Relaxed structures: GaAlO3

One point defect at a time was put into GaAlO3: Ga vacancy (6-fold site); O interstitial. The perfect cell has 40 atoms. Its lattice was held, and the atoms relaxed.

A neutral Ga vacancy (6-fold site) in GaAlO3 (R3), 40-atom cell, spin-polarized, relaxed in PBEsol (Quantum ESPRESSO):
{"group": "R3", "cell": {"a": 9.798, "c": 13.814}, "sites": [["Al", "3a", 0, 0, 0.3259], ["Al", "3a", 0, 0, 0.9986], ["Al", "9b", 0.1659, 0.8322, 0.3285], ["Al", "9b", 0.1667, 0.8305, 0.6417], ["Ga", "3a", 0, 0, 0.6628], ["Ga", "9b", 0.0023, 0.4977, 0.7076], ["Ga", "9b", 0.0057, 0.5036, 0.505], ["O", "9b", 0.0059, 0.6697, 0.919], ["O", "9b", 0.0068, 0.3188, 0.7448], ["O", "9b", 0.0109, 0.8265, 0.7309], ["O", "9b", 0.0134, 0.1722, 0.9289], ["O", "9b", 0.0141, 0.8454, 0.4014], ["O", "9b", 0.1642, 0.4921, 0.2583], ["O", "9b", 0.1652, 0.4886, 0.9304], ["O", "9b", 0.1765, 0.1534, 0.0731]]}

A neutral O interstitial in GaAlO3 (R3), 40-atom cell, relaxed in PBEsol (Quantum ESPRESSO):
41
Lattice="4.8991 2.8285 -4.6047 0 5.657 4.6047 4.8991 -2.8285 4.6047" pbc="T T T"
Al 4.967 2.89 -4.446
Ga 2.755 1.412 -2.229
O 4.092 1.389 -0.951
O 3.999 4.507 -0.981
O 6.714 2.695 -0.901
Ga 4.925 2.998 -0.581
Al 4.907 0.057 -0.075
Al 2.428 4.228 0.134
Al 7.39 4.183 0.087
Al 4.922 5.691 0.274
Al 7.417 1.44 0.454
Al 2.425 1.424 0.564
O 5.714 4.155 0.989
O 3.204 5.761 1.02
O 8.199 -0.098 1.095
O 3.402 2.883 1.083
O 5.816 7.07 1.101
O 5.713 1.263 1.229
O 8.125 2.932 1.225
O 3.478 -0.02 1.293
O 0.793 1.323 1.319
Ga 4.95 2.906 2.211
Ga 7.349 7.022 2.283
Ga 4.969 0.008 2.995
O 4.206 4.263 3.47
O 4.081 1.552 3.599
O 1.495 2.652 3.607
O 6.379 2.695 3.581
O 9.249 4.239 3.63
O 6.567 5.799 3.598
O 3.95 -1.46 3.747
O 6.723 -0.073 3.799
O 1.797 5.836 3.897
Ga 7.447 4.2 4.041
Ga 2.459 4.139 4.07
Al 4.893 2.633 4.862
O 5.673 4.228 5.284
O 3.224 2.892 5.575
O 5.817 1.449 5.81
Ga 4.908 0.038 6.697
O 5.795 4.183 6.671
